Computed properties of SnMg7S6Se2 (P3m1)

This crystal was modelled from CdZn7S6Se2 (P3m1; itself made from ZnS by substitution) by replacing Zn by Mg, then replacing Cd by Sn.

How was it computed?
HSE06: hybrid DFT (VASP), gave the structure
r2SCAN: meta-GGA DFT (VASP), relaxed for itself

Computing times, on virtual CPUs of a shared Intel Xeon server
Method | k-points | One run
HSE06 (VASP) | 4×4×1 | 7.2 min on 4 CPUs
r2SCAN (VASP) | 7×7×1 | 6.6 min on 1 CPU
r2SCAN+rVV10 (VASP) | 7×7×1 | 38 min on 1 CPU
r2SCANh (VASP) | 4×4×1 | 3.5 min on 6 CPUs
One run is the wall time to compute the 16-atom cell from scratch, at fixed geometry with those k-points, plus any analysis of its bands, orbitals and charges, which differs between methods. Semilocal runs correct the energies, forces and stresses of HSE06 (VASP) for a coarse k-mesh, and a single run's time leaves them out.

A machine-learned potential finds that this structure, once disturbed, distorts and gains at least 26 meV per atom. The formation energy's elemental references include the S8 molecule. The HSE06 k-mesh is coarse, which can put its gap about 0.05 eV off.

Where are the atoms?
data_SnMg7S6Se2
_symmetry_space_group_name_H-M 'P3m1'
_symmetry_Int_Tables_number 156
_cell_length_a 4.079
_cell_length_b 4.079
_cell_length_c 27.406
_cell_angle_alpha 90
_cell_angle_beta 90
_cell_angle_gamma 120
loop_
_atom_site_label
_atom_site_fract_x
_atom_site_fract_y
_atom_site_fract_z
S1 0.6667 0.3333 0.4805
S2 0.3333 0.6667 0.2028
S3 0 0 0.3627
S4 0 0 0.0857
S5 0 0 0.8411
S6 0 0 0.5965
Mg1 0.6667 0.3333 0.3909
Mg2 0.3333 0.6667 0.1123
Mg3 0 0 0.9955
Mg4 0.6667 0.3333 0.8679
Mg5 0.3333 0.6667 0.6233
Mg6 0 0 0.7509
Mg7 0 0 0.5062
Se1 0.6667 0.3333 0.9625
Se2 0.3333 0.6667 0.7179
Sn1 0 0 0.2532

What does the calculation predict?
Band gap (eV): HSE06 gives 1.71, r2SCAN gives 1.29
Formation energy (eV/atom): HSE06 gives −1.313, r2SCAN gives −1.401
Volume per atom (Å³): HSE06 gives 24.68, r2SCAN gives 24.62
Harmonic-mean electron mass (m_e): HSE06 gives 1.040, r2SCAN gives 1.163

In HSE06 the gap is indirect; the conduction edge is mainly Sn p and S p. HLE16 in the program VASP disagrees on the harmonic-mean electron mass, giving 1.466 m_e.

What is known of its stability?
At 0 K, the machine-learned potential PET-MAD-S 1.6 finds it unstable, with imaginary vibration at the zone centre (down to 36i cm⁻¹).